Relaxed structures: Hf2PtAl2

One point defect at a time was put into Hf2PtAl2: Al vacancy; Hf-on-Pt antisite; Pt interstitial. The perfect cell has 40 atoms. Its lattice was held, and the atoms relaxed.

A neutral Al vacancy in Hf2PtAl2 (P4/mbm), 40-atom cell, relaxed in r2SCAN:
{"group": "Imm2", "cell": {"a": 9.098, "b": 17.131, "c": 9.098}, "sites": [["Al", "2a", 0, 0, 0.1176], ["Al", "2b", 0, 0.5, 0.1538], ["Al", "2b", 0, 0.5, 0.8695], ["Al", "4c", 0.1396, 0.5, 0.4841], ["Al", "4c", 0.1416, 0, 0.4828], ["Al", "4d", 0, 0.2475, 0.845], ["Al", "4d", 0, 0.2487, 0.1273], ["Al", "8e", 0.137, 0.2469, 0.527], ["Hf", "4d", 0, 0.1038, 0.6802], ["Hf", "4d", 0, 0.1264, 0.3275], ["Hf", "4d", 0, 0.365, 0.3356], ["Hf", "4d", 0, 0.382, 0.6678], ["Hf", "8e", 0.1672, 0.3746, 0.9971], ["Hf", "8e", 0.1712, 0.1266, 0.9929], ["Pt", "4c", 0.2381, 0, 0.7435], ["Pt", "4c", 0.2468, 0.5, 0.7381], ["Pt", "8e", 0.2372, 0.2485, 0.2666]]}

A neutral Al vacancy in Hf2PtAl2 (P4/mbm), 40-atom cell, relaxed in PBEsol:
{"group": "Imm2", "cell": {"a": 9.069, "b": 17.014, "c": 9.069}, "sites": [["Al", "2a", 0, 0, 0.1144], ["Al", "2b", 0, 0.5, 0.1543], ["Al", "2b", 0, 0.5, 0.8698], ["Al", "4c", 0.1392, 0.5, 0.4849], ["Al", "4c", 0.1415, 0, 0.4834], ["Al", "4d", 0, 0.2478, 0.8451], ["Al", "4d", 0, 0.2486, 0.1271], ["Al", "8e", 0.1368, 0.2465, 0.527], ["Hf", "4d", 0, 0.1037, 0.6815], ["Hf", "4d", 0, 0.1259, 0.3269], ["Hf", "4d", 0, 0.3649, 0.3357], ["Hf", "4d", 0, 0.382, 0.6678], ["Hf", "8e", 0.1669, 0.3748, 0.9971], ["Hf", "8e", 0.1714, 0.1267, 0.9918], ["Pt", "4c", 0.237, 0, 0.7446], ["Pt", "4c", 0.2473, 0.5, 0.7382], ["Pt", "8e", 0.2371, 0.2484, 0.2668]]}

A neutral Hf-on-Pt antisite in Hf2PtAl2 (P4/mbm), 40-atom cell, relaxed in r2SCAN:
{"group": "I4/m", "cell": {"a": 9.098, "c": 17.131}, "sites": [["Al", "8h", 0.1069, 0.7515, 0.5], ["Al", "8h", 0.1197, 0.7348, 0], ["Al", "16i", 0.1116, 0.7491, 0.2484], ["Hf", "2a", 0, 0, 0], ["Hf", "16i", 0.08, 0.2448, 0.3735], ["Hf", "16i", 0.0825, 0.2567, 0.1226], ["Pt", "2b", 0, 0, 0.5], ["Pt", "4c", 0, 0.5, 0], ["Pt", "4d", 0, 0.5, 0.25], ["Pt", "4e", 0, 0, 0.2306]]}

A neutral Hf-on-Pt antisite in Hf2PtAl2 (P4/mbm), 40-atom cell, relaxed in PBEsol:
{"group": "I4/m", "cell": {"a": 9.069, "c": 17.014}, "sites": [["Al", "8h", 0.1066, 0.7515, 0.5], ["Al", "8h", 0.1204, 0.7351, 0], ["Al", "16i", 0.1115, 0.7498, 0.2482], ["Hf", "2a", 0, 0, 0], ["Hf", "16i", 0.0802, 0.2443, 0.3736], ["Hf", "16i", 0.0825, 0.2578, 0.1223], ["Pt", "2b", 0, 0, 0.5], ["Pt", "4c", 0, 0.5, 0], ["Pt", "4d", 0, 0.5, 0.25], ["Pt", "4e", 0, 0, 0.2238]]}

A neutral Pt interstitial in Hf2PtAl2 (P4/mbm), 40-atom cell, relaxed in r2SCAN:
{"group": "I4/m", "cell": {"a": 9.098, "c": 17.131}, "sites": [["Al", "8h", 0.1086, 0.2495, 0], ["Al", "8h", 0.1119, 0.2441, 0.5], ["Al", "16i", 0.1118, 0.2486, 0.2522], ["Hf", "16i", 0.0825, 0.7597, 0.1261], ["Hf", "16i", 0.0837, 0.7274, 0.3724], ["Pt", "2a", 0, 0, 0], ["Pt", "4c", 0, 0.5, 0], ["Pt", "4d", 0, 0.5, 0.25], ["Pt", "4e", 0, 0, 0.2603], ["Pt", "4e", 0, 0, 0.4278]]}

A neutral Pt interstitial in Hf2PtAl2 (P4/mbm), 40-atom cell, relaxed in PBEsol:
{"group": "I4/m", "cell": {"a": 9.069, "c": 17.014}, "sites": [["Al", "8h", 0.1089, 0.2495, 0], ["Al", "8h", 0.1116, 0.2427, 0.5], ["Al", "16i", 0.1119, 0.2483, 0.2524], ["Hf", "16i", 0.0825, 0.7603, 0.126], ["Hf", "16i", 0.0836, 0.7259, 0.3724], ["Pt", "2a", 0, 0, 0], ["Pt", "4c", 0, 0.5, 0], ["Pt", "4d", 0, 0.5, 0.25], ["Pt", "4e", 0, 0, 0.2607], ["Pt", "4e", 0, 0, 0.4272]]}
